Relaxed structures: Sr5Ca3Si4

One point defect at a time was put into Sr5Ca3Si4: Si vacancy (site 1 of 4); Sr vacancy (site 1 of 5). The perfect cell has 24 atoms. Its lattice was held, and the atoms relaxed.

Sr5Ca3Si4 (Pm), relaxed in r2SCAN+D3(BJ)-ATM:
{"group": "Pm", "cell": {"a": 8.057, "b": 4.96, "c": 9.171, "beta": 90.7}, "sites": [["Ca", "1a", 0.1741, 0, 0.7539], ["Ca", "1a", 0.6695, 0, 0.1036], ["Ca", "1b", 0.3771, 0.5, 0.25], ["Si", "1a", 0.2899, 0, 0.0734], ["Si", "1a", 0.7894, 0, 0.7904], ["Si", "1b", 0.2654, 0.5, 0.5715], ["Si", "1b", 0.7546, 0.5, 0.2717], ["Sr", "1a", 0.0478, 0, 0.3498], ["Sr", "1a", 0.538, 0, 0.4988], ["Sr", "1b", 0.5041, 0.5, 0.8622], ["Sr", "1b", 0.8698, 0.5, 0.5979], ["Sr", "1b", 0.9988, 0.5, 0.9973]]}

A neutral Si vacancy (site 1 of 4) in Sr5Ca3Si4 (Pm), 24-atom cell, relaxed in r2SCAN:
23
Lattice="8.1128 4.9857 -0.0161 -8.1128 4.9857 0.0161 -0.093 -4.9857 9.2117" pbc="T T T"
Sr -0.002 4.986 0.017
Si 2.376 2.468 0.662
Si 2.376 7.504 0.662
Ca -2.681 2.489 0.973
Ca -2.681 7.482 0.973
Ca -4.971 4.986 2.284
Ca 3.008 4.986 2.262
Si -2.024 0 2.547
Sr 0.475 2.337 3.238
Sr 0.475 7.635 3.238
Sr -3.855 2.338 4.7
Sr 4.258 2.648 4.684
Si 2.159 0 5.21
Si 2.01 4.986 5.233
Sr -1.216 4.986 5.35
Sr -1.069 0 5.532
Ca 1.284 -2.498 6.951
Ca 1.284 2.498 6.951
Si -1.787 -2.506 7.294
Si -1.787 2.506 7.294
Sr -4.144 0 7.908
Sr 4.019 0 7.903
Sr 7.977 0 9.154

A neutral Si vacancy (site 1 of 4) in Sr5Ca3Si4 (Pm), 24-atom cell, relaxed in PBEsol:
23
Lattice="7.9774 4.9336 -0.0138 -7.9774 4.9336 0.0138 -0.089 -4.9336 9.1269" pbc="T T T"
Sr 0.024 4.934 0.002
Si 2.331 2.443 0.652
Si 2.331 7.424 0.652
Ca -2.623 2.465 0.967
Ca -2.623 7.402 0.967
Ca 2.964 4.934 2.243
Ca -4.908 4.934 2.265
Si -1.978 0 2.53
Sr 0.459 2.323 3.217
Sr 0.459 7.544 3.217
Sr -3.792 2.316 4.645
Sr 4.185 2.618 4.631
Si 2.131 0 5.159
Si 1.97 4.934 5.174
Sr -1.214 4.934 5.322
Sr -1.053 0 5.484
Ca 1.275 -2.471 6.88
Ca 1.275 2.471 6.88
Si -1.767 -2.479 7.232
Si -1.767 2.479 7.232
Sr -4.071 0 7.827
Sr 3.955 0 7.842
Sr -0.119 4.934 9.088

A neutral Si vacancy (site 1 of 4) in Sr5Ca3Si4 (Pm), 24-atom cell, relaxed in r2SCAN+D3(BJ)-ATM:
23
Lattice="8.0566 4.9603 -0.0166 -8.0566 4.9603 0.0166 -0.0929 -4.9603 9.1701" pbc="T T T"
Sr 0.001 4.96 0.014
Si 2.356 2.455 0.659
Si 2.356 7.465 0.659
Ca -2.655 2.485 0.972
Ca -2.655 7.436 0.972
Ca -4.936 4.96 2.278
Ca 2.984 4.96 2.254
Si -2.008 0 2.535
Sr 0.467 2.33 3.231
Sr 0.467 7.591 3.231
Sr -3.828 2.325 4.672
Sr 4.228 2.635 4.655
Si 2.152 0 5.189
Si 1.989 4.96 5.206
Sr -1.226 4.96 5.314
Sr -1.062 0 5.504
Ca 1.28 -2.485 6.92
Ca 1.28 2.485 6.92
Si -1.778 -2.493 7.261
Si -1.778 2.493 7.261
Sr -4.115 0 7.871
Sr 3.995 0 7.88
Sr -0.129 4.96 9.124

A neutral Sr vacancy (site 1 of 5) in Sr5Ca3Si4 (Pm), 24-atom cell, spin-polarized, relaxed in r2SCAN:
23
Lattice="8.1128 4.9857 -0.0161 -8.1128 4.9857 0.0161 -0.093 -4.9857 9.2117" pbc="T T T"
Si 2.492 2.587 0.684
Si 2.492 7.384 0.684
Ca -2.556 2.401 0.915
Ca -2.556 7.571 0.915
Ca -5.098 4.986 2.164
Ca 3.021 4.986 2.306
Si -1.985 4.986 2.454
Si -2.069 0 2.685
Sr 0.392 2.437 3.21
Sr 0.392 7.534 3.21
Sr -3.858 2.53 4.571
Sr 4.255 2.456 4.555
Si 2.094 0 5.224
Si 2.081 4.986 5.214
Sr -1.147 4.986 5.535
Sr -1.024 0 5.553
Ca 1.207 -2.724 7.138
Ca 1.207 2.724 7.138
Si -1.883 -2.436 7.205
Si -1.883 2.436 7.205
Sr -4.049 0 7.94
Sr 3.903 0 7.879
Sr -0.054 0 9.198

A neutral Sr vacancy (site 1 of 5) in Sr5Ca3Si4 (Pm), 24-atom cell, spin-polarized, relaxed in PBEsol (doubtful):
23
Lattice="7.9774 4.9336 -0.0138 -7.9774 4.9336 0.0138 -0.089 -4.9336 9.1269" pbc="T T T"
Si 2.461 2.567 0.676
Si 2.461 7.3 0.676
Ca -2.456 2.337 0.895
Ca -2.456 7.53 0.895
Ca -5.035 4.934 2.154
Ca 2.974 4.934 2.304
Si -1.945 4.934 2.423
Si -2.02 0 2.664
Sr 0.371 2.419 3.201
Sr 0.371 7.448 3.201
Sr -3.784 2.462 4.509
Sr 4.194 2.472 4.495
Si 2.079 0 5.167
Si 2.016 4.934 5.169
Sr -1.029 0 5.49
Sr -1.174 4.934 5.481
Ca 1.183 -2.715 7.076
Si -1.87 -2.402 7.129
Si -1.87 2.402 7.129
Ca 1.183 2.715 7.076
Sr 3.839 0 7.822
Sr -3.977 0 7.9
Sr -0.037 0 9.097

A neutral Sr vacancy (site 1 of 5) in Sr5Ca3Si4 (Pm), 24-atom cell, spin-polarized, relaxed in r2SCAN+D3(BJ)-ATM:
23
Lattice="8.0566 4.9603 -0.0166 -8.0566 4.9603 0.0166 -0.0929 -4.9603 9.1701" pbc="T T T"
Si 2.469 2.572 0.681
Si 2.469 7.349 0.681
Ca -2.529 2.389 0.908
Ca -2.529 7.532 0.908
Ca -5.079 4.96 2.158
Ca 2.997 4.96 2.297
Si -1.971 4.96 2.448
Si -2.046 0 2.662
Sr 0.384 2.43 3.203
Sr 0.384 7.49 3.203
Sr 4.228 2.439 4.525
Sr -3.829 2.522 4.541
Si 2.078 0 5.208
Si 2.072 4.96 5.189
Sr -1.03 0 5.523
Sr -1.14 4.96 5.515
Ca 1.204 -2.706 7.102
Ca 1.204 2.706 7.102
Si -1.873 -2.424 7.173
Si -1.873 2.424 7.173
Sr -4.029 0 7.915
Sr 3.887 0 7.851
Sr -0.05 0 9.147
